Relaxed structures: HfMoPt4

In HfMoPt4, every Mo atom was replaced by Cr, Ta or W. Each began in the structure of HfMoPt4, and the atoms and the lattice relaxed within its symmetry.

HfMoPt4 (Pmmm), relaxed in PBEsol (our DFT code):
{"group": "Pmmm", "cell": {"a": 2.85, "b": 3.874, "c": 8.498}, "sites": [["Hf", "1a", 0, 0, 0], ["Mo", "1h", 0.5, 0.5, 0.5], ["Pt", "2q", 0, 0, 0.3413], ["Pt", "2t", 0.5, 0.5, 0.1695]]}

HfMoPt4 (Pmmm), relaxed in r2SCAN-L (VASP):
{"group": "Pmmm", "cell": {"a": 2.917, "b": 3.877, "c": 8.601}, "sites": [["Hf", "1a", 0, 0, 0], ["Mo", "1h", 0.5, 0.5, 0.5], ["Pt", "2q", 0, 0, 0.3413], ["Pt", "2t", 0.5, 0.5, 0.1675]]}

HfMoPt4 (Pmmm), relaxed in HSE06 (our DFT code):
{"group": "Pmmm", "cell": {"a": 2.877, "b": 3.864, "c": 8.522}, "sites": [["Hf", "1a", 0, 0, 0], ["Mo", "1h", 0.5, 0.5, 0.5], ["Pt", "2q", 0, 0, 0.342], ["Pt", "2t", 0.5, 0.5, 0.169]]}

HfMoPt4 (Pmmm), relaxed in vdW-DF-cx (SIESTA):
{"group": "Pmmm", "cell": {"a": 2.87, "b": 3.872, "c": 8.526}, "sites": [["Hf", "1a", 0, 0, 0], ["Mo", "1h", 0.5, 0.5, 0.5], ["Pt", "2q", 0, 0, 0.3412], ["Pt", "2t", 0.5, 0.5, 0.1694]]}

HfCrPt4 (Pmmm), spin-polarized, not the ground state, relaxed in r2SCAN (our DFT code) (doubtful):
{"group": "Pmmm", "cell": {"a": 2.93, "b": 3.79, "c": 8.562}, "sites": [["Cr", "1h", 0.5, 0.5, 0.5], ["Hf", "1a", 0, 0, 0], ["Pt", "2q", 0, 0, 0.3417], ["Pt", "2t", 0.5, 0.5, 0.1687]]}

HfCrPt4 (Pmmm), spin-polarized, not the ground state, relaxed in HSE06 (our DFT code) (doubtful):
{"group": "Pmmm", "cell": {"a": 2.934, "b": 3.778, "c": 8.638}, "sites": [["Cr", "1h", 0.5, 0.5, 0.5], ["Hf", "1a", 0, 0, 0], ["Pt", "2q", 0, 0, 0.3411], ["Pt", "2t", 0.5, 0.5, 0.166]]}

HfTaPt4 (Pmmm), relaxed in r2SCAN (our DFT code):
{"group": "Pmmm", "cell": {"a": 3.403, "b": 3.421, "c": 8.569}, "sites": [["Hf", "1a", 0, 0, 0], ["Pt", "2q", 0, 0, 0.3429], ["Pt", "2t", 0.5, 0.5, 0.1643], ["Ta", "1h", 0.5, 0.5, 0.5]]}

HfTaPt4 (Pmmm), relaxed in HSE06 (our DFT code):
{"group": "Pmmm", "cell": {"a": 3.383, "b": 3.424, "c": 8.58}, "sites": [["Hf", "1a", 0, 0, 0], ["Pt", "2q", 0, 0, 0.3436], ["Pt", "2t", 0.5, 0.5, 0.1644], ["Ta", "1h", 0.5, 0.5, 0.5]]}

HfWPt4 (Pmmm), relaxed in r2SCAN-L (VASP):
{"group": "Pmmm", "cell": {"a": 2.916, "b": 3.878, "c": 8.605}, "sites": [["Hf", "1a", 0, 0, 0], ["Pt", "2q", 0, 0, 0.3416], ["Pt", "2t", 0.5, 0.5, 0.1678], ["W", "1h", 0.5, 0.5, 0.5]]}

HfWPt4 (Pmmm), relaxed in r2SCAN (our DFT code):
{"group": "Pmmm", "cell": {"a": 2.888, "b": 3.869, "c": 8.556}, "sites": [["Hf", "1a", 0, 0, 0], ["Pt", "2q", 0, 0, 0.3418], ["Pt", "2t", 0.5, 0.5, 0.1689], ["W", "1h", 0.5, 0.5, 0.5]]}

HfWPt4 (Pmmm), relaxed in HSE06 (our DFT code):
{"group": "Pmmm", "cell": {"a": 2.89, "b": 3.854, "c": 8.533}, "sites": [["Hf", "1a", 0, 0, 0], ["Pt", "2q", 0, 0, 0.3422], ["Pt", "2t", 0.5, 0.5, 0.1691], ["W", "1h", 0.5, 0.5, 0.5]]}

HfWPt4 (Pmmm), relaxed in vdW-DF-cx (SIESTA):
{"group": "Pmmm", "cell": {"a": 2.874, "b": 3.873, "c": 8.53}, "sites": [["Hf", "1a", 0, 0, 0], ["Pt", "2q", 0, 0, 0.3413], ["Pt", "2t", 0.5, 0.5, 0.1695], ["W", "1h", 0.5, 0.5, 0.5]]}

HfCrPt4 (Pmmm), held on the lattice of HfMoPt4, spin-polarized, relaxed in PBEsol (our DFT code):
{"group": "Pmmm", "cell": {"a": 2.85, "b": 3.874, "c": 8.498}, "sites": [["Cr", "1h", 0.5, 0.5, 0.5], ["Hf", "1a", 0, 0, 0], ["Pt", "2q", 0, 0, 0.3423], ["Pt", "2t", 0.5, 0.5, 0.1723]]}

HfCrPt4 (Pmmm), held on the lattice of HfMoPt4, spin-polarized, relaxed in r2SCAN (our DFT code) (doubtful):
{"group": "Pmmm", "cell": {"a": 2.886, "b": 3.87, "c": 8.551}, "sites": [["Cr", "1h", 0.5, 0.5, 0.5], ["Hf", "1a", 0, 0, 0], ["Pt", "2q", 0, 0, 0.3407], ["Pt", "2t", 0.5, 0.5, 0.1692]]}

HfCrPt4 (Pmmm), held on the lattice of HfMoPt4, spin-polarized, relaxed in HSE06 (our DFT code) (doubtful):
{"group": "Pmmm", "cell": {"a": 2.877, "b": 3.864, "c": 8.524}, "sites": [["Cr", "1h", 0.5, 0.5, 0.5], ["Hf", "1a", 0, 0, 0], ["Pt", "2q", 0, 0, 0.3375], ["Pt", "2t", 0.5, 0.5, 0.1662]]}
